Computed properties of SbAsTe3 (Cm)

This crystal was built from As2Te3 (C2/m) by replacing 50% of the As by P in an ordered pattern, then replacing P by Sb.

Method
The geometry is from r2SCAN+D3(BJ) (our DFT code, 500 eV cutoff) under symmetry constraints. Values from the hybrid HSE06+D3(BJ) (our DFT code) and rVV10 (our DFT code) follow a separate relaxation.

Computing times, on virtual CPUs of a shared AMD EPYC server
Method | k-points | One run
r2SCAN+D3(BJ) (our DFT code) | 7×7×3 | 3.2 min on 1 CPU
rVV10 (our DFT code) | 7×7×3 | 1.8 min on 1 CPU
M05-2X (VASP) | 4×4×2 | not given
HSE06+D3(BJ) (our DFT code) | 4×4×2 | 88 s on 2 CPUs
One run is the wall time to compute the 10-atom cell from scratch, at fixed geometry with those k-points, plus any analysis of its bands, orbitals and charges, which differs between methods. Semilocal runs correct the energies, forces and stresses of HSE06+D3(BJ) (our DFT code) for a coarse k-mesh, and a single run's time leaves them out.

Spin-orbit coupling is left out of the properties listed below, though the crystal holds Sb and Te. HSE06+D3(BJ) (our DFT code): In tests on layered crystals, this functional made a layer's own lattice about 1% too small, and put the layers about 3% too close. The HSE06+D3(BJ) k-mesh is coarse, which can put its gap about 0.05 eV off.

Structure
data_SbAsTe3
_symmetry_space_group_name_H-M 'Cm'
_symmetry_Int_Tables_number 8
_cell_length_a 14.817
_cell_length_b 4.137
_cell_length_c 10.277
_cell_angle_alpha 90
_cell_angle_beta 95.28
_cell_angle_gamma 90
loop_
_atom_site_label
_atom_site_fract_x
_atom_site_fract_y
_atom_site_fract_z
Sb1 0.8866 0 0.5532
As1 0.1192 0 0.4426
Sb2 0.7004 0 0.1324
As2 0.2987 0 0.8522
Te1 0.8738 0 0.022
Te2 0.1253 0 0.951
Te3 0.7206 0 0.6687
Te4 0.278 0 0.3441
Te5 0.5315 0 0.3062
Te6 0.466 0 0.7275

Stability
At 0 K, r2SCAN+D3(BJ) finds no imaginary vibration at the zone centre.

Properties
Method | Band gap (eV) | Formation energy (eV/atom) | Volume per atom (Å³) | Bulk modulus (GPa)
r2SCAN+D3(BJ) | 0.42 | −0.053 | 31.37 | n/a
HSE06+D3(BJ) | 0.36 | −0.051 | 28.61 | n/a
rVV10 | 0.23 | −0.044 | 32.65 | 28

In r2SCAN+D3(BJ) the valence edge is mainly Te p; the conduction edge is mainly As p and Te p. M05-2X typically makes a semiconductor's gap 2.1 eV too wide. The hybrid M05-2X in the program VASP disagrees on the band gap, giving 2.32 eV.